Crystal record: Y2Cu2S5 (P42/m)

Y2Cu2S5 was built from La2Cu2O5 (P42/m) by replacing O by S, then replacing La by Y.

We optimised the atoms and lattice with plane-wave PBEsol, keeping the symmetry. For comparison we relaxed it with the hybrid HSE06, the machine-learned potential PET-OMat-S and r2SCAN.

Computing times, on virtual CPUs of a shared AMD EPYC server
Method | k-points | One run
PBEsol | 4×4×5 | 44 s on 1 CPU
r2SCAN | 4×4×5 | 54 s on 1 CPU
HSEsol | 4×4×5 | 51 s on 8 CPUs
HSE06 | 4×4×5 | 51 s on 8 CPUs
PET-OMat-S | n/a | under 1 s on 1 CPU
One run is the wall time to compute the 18-atom cell from scratch, at fixed geometry with those k-points, plus any analysis of its bands, orbitals and charges, which differs between methods.

The formation energy's elemental references include the S8 molecule. HSE06 tends to make a metal's bands too wide and its moments too large, so a GGA is often nearer to measurement. The density of states is a broadened average over interpolated bands, and can be 20% or more from the value at the Fermi level itself.

data_Y2Cu2S5
_symmetry_space_group_name_H-M 'P42/m'
_symmetry_Int_Tables_number 84
_cell_length_a 7.391
_cell_length_b 7.391
_cell_length_c 6.402
_cell_angle_alpha 90
_cell_angle_beta 90
_cell_angle_gamma 90
loop_
_atom_site_label
_atom_site_fract_x
_atom_site_fract_y
_atom_site_fract_z
S1 0 0 0.25
S2 0.4098 0.1997 0.2623
Cu1 0.5918 0.3087 0
Y1 0.1185 0.2684 0

Property | Method and value
Formation energy (eV/atom) | PBEsol gives −1.169, HSE06 gives −1.235, PET-OMat-S gives −1.121, r2SCAN gives −1.327
Volume per atom (Å³) | PBEsol gives 19.43, HSE06 gives 20.12, PET-OMat-S gives 20.24, r2SCAN gives 20.15
Density of states within 0.4 eV of E_F (states/eV per atom) | PBEsol gives 0.30, HSE06 gives 0.24, r2SCAN gives 0.30
Highest phonon at Γ (cm⁻¹) | PBEsol gives 330, PET-OMat-S gives 319, r2SCAN gives 336

It has no band gap in PBEsol, and the states at the Fermi level are mainly S p and Cu d. It has none in HSEsol or HSE06 either.

At 0 K, PBEsol finds almost no stiffness against one strain.